Computed properties of La2RhPdGe4 (Amm2)

The starting structure is a calculated one from the Open Quantum Materials Database.

Our DFT code relaxed the cell in r2SCAN, with our DFT code's soft PAW datasets, plane waves to 500 eV, Gaussian smearing of 0.1 eV. That geometry also served for the hybrid HSE06 (our DFT code). A copy was also relaxed with PBEsol (our DFT code) and the machine-learned potential MACE-MPA-0.

Computing times, on virtual CPUs of a shared AMD EPYC server
Method | k-points | One run
r2SCAN (our DFT code) | 9×9×9 | 1.9 min on 2 CPUs
r2SCAN (VASP) | 9×9×9 | not given
PBEsol (our DFT code) | 9×9×9 | 2 min on 1 CPU
HSE06 (our DFT code) | 9×9×9 | 82 s on 16 CPUs
HISS (our DFT code) | 9×9×9 | 83 s on 16 CPUs
MACE-MPA-0 | n/a | under 1 s on 1 CPU
One run is the wall time to compute the 8-atom cell from scratch, at fixed geometry with those k-points, plus any analysis of its bands, orbitals and charges, which differs between methods.

HSE06 tends to make a metal's bands too wide and its moments too large, so a GGA is often nearer to measurement. The density of states is a broadened average over interpolated bands, and can be 20% or more from the value at the Fermi level itself.

The crystal is orthorhombic (Amm2). Its primitive cell in extended XYZ format, in Å:
8
Lattice="0 -4.3944 0 4.3953 0 0 0 2.1972 8.6533" pbc="T T T"
Ge 0 -2.197 2.467
Ge 0 0 6.068
Ge 2.198 0 7.412
Ge 2.198 0 2.496
Rh 0 0 3.642
Pd 2.198 -2.197 1.226
La 0 0 0.006
La 2.198 -2.197 4.919

At 0 K, PBEsol finds no imaginary vibration at the zone centre, though MACE-MPA-0 finds a vibration that is very soft or unstable.

Formation energy (eV/atom): r2SCAN gives −0.910, PBEsol gives −0.895, MACE-MPA-0 gives −0.864
Volume per atom (Å³): r2SCAN gives 20.89, PBEsol gives 20.32, MACE-MPA-0 gives 21.30
Bulk modulus (GPa): PBEsol gives 106
Density of states at E_F (states/eV per atom): r2SCAN gives 0.47, HSE06 gives 0.39, PBEsol gives 0.48
Shear modulus (GPa): PBEsol gives 44
Debye temperature from elasticity (K): PBEsol gives 286
Highest phonon at Γ (cm⁻¹): PBEsol gives 248, MACE-MPA-0 gives 224

It has no band gap in r2SCAN. It has none in HSE06 or HISS either.